Relaxed structures: CoAgRu6

In CoAgRu6, every Co atom was replaced by Ni, Rh or Pt. Each began in the structure of CoAgRu6, and the atoms and the lattice relaxed within its symmetry.

CoAgRu6 (P2/m), spin-polarized, relaxed in PBEsol:
{"group": "P2/m", "cell": {"a": 4.626, "b": 2.665, "c": 8.864, "beta": 100.17}, "sites": [["Ag", "1a", 0, 0, 0], ["Co", "1e", 0.5, 0.5, 0], ["Ru", "1f", 0, 0.5, 0.5], ["Ru", "1g", 0.5, 0, 0.5], ["Ru", "2m", 0.261, 0, 0.7479], ["Ru", "2n", 0.2598, 0.5, 0.259]]}

NiAgRu6 (P2/m), relaxed in r2SCAN:
{"group": "P2/m", "cell": {"a": 4.639, "b": 2.679, "c": 8.934, "beta": 100.21}, "sites": [["Ag", "1a", 0, 0, 0], ["Ni", "1e", 0.5, 0.5, 0], ["Ru", "1f", 0, 0.5, 0.5], ["Ru", "1g", 0.5, 0, 0.5], ["Ru", "2m", 0.2611, 0, 0.7461], ["Ru", "2n", 0.2603, 0.5, 0.2607]]}

RhAgRu6 (P2/m), relaxed in r2SCAN:
{"group": "P2/m", "cell": {"a": 4.677, "b": 2.694, "c": 9.013, "beta": 100.0}, "sites": [["Ag", "1a", 0, 0, 0], ["Rh", "1e", 0.5, 0.5, 0], ["Ru", "1f", 0, 0.5, 0.5], ["Ru", "1g", 0.5, 0, 0.5], ["Ru", "2m", 0.2589, 0, 0.7428], ["Ru", "2n", 0.2609, 0.5, 0.2627]]}

PtAgRu6 (P2/m), relaxed in r2SCAN:
{"group": "P2/m", "cell": {"a": 4.696, "b": 2.702, "c": 9.079, "beta": 99.99}, "sites": [["Ag", "1a", 0, 0, 0], ["Pt", "1e", 0.5, 0.5, 0], ["Ru", "1f", 0, 0.5, 0.5], ["Ru", "1g", 0.5, 0, 0.5], ["Ru", "2m", 0.2556, 0, 0.7392], ["Ru", "2n", 0.2612, 0.5, 0.2654]]}

PtAgRu6 (P2/m), relaxed in HSE06:
{"group": "P2/m", "cell": {"a": 4.674, "b": 2.681, "c": 9.046, "beta": 100.02}, "sites": [["Ag", "1a", 0, 0, 0], ["Pt", "1e", 0.5, 0.5, 0], ["Ru", "1f", 0, 0.5, 0.5], ["Ru", "1g", 0.5, 0, 0.5], ["Ru", "2m", 0.2583, 0, 0.7378], ["Ru", "2n", 0.2641, 0.5, 0.2664]]}

PtAgRu6 (P2/m), held on the lattice of CoAgRu6, relaxed in PBEsol:
{"group": "P2/m", "cell": {"a": 4.626, "b": 2.665, "c": 8.864, "beta": 100.17}, "sites": [["Ag", "1a", 0, 0, 0], ["Pt", "1e", 0.5, 0.5, 0], ["Ru", "1f", 0, 0.5, 0.5], ["Ru", "1g", 0.5, 0, 0.5], ["Ru", "2m", 0.2538, 0, 0.7412], ["Ru", "2n", 0.2578, 0.5, 0.2623]]}

PtAgRu6 (P2/m), held on the lattice of CoAgRu6, relaxed in r2SCAN:
{"group": "P2/m", "cell": {"a": 4.661, "b": 2.684, "c": 8.959, "beta": 100.19}, "sites": [["Ag", "1a", 0, 0, 0], ["Pt", "1e", 0.5, 0.5, 0], ["Ru", "1f", 0, 0.5, 0.5], ["Ru", "1g", 0.5, 0, 0.5], ["Ru", "2m", 0.2551, 0, 0.7403], ["Ru", "2n", 0.2591, 0.5, 0.2638]]}
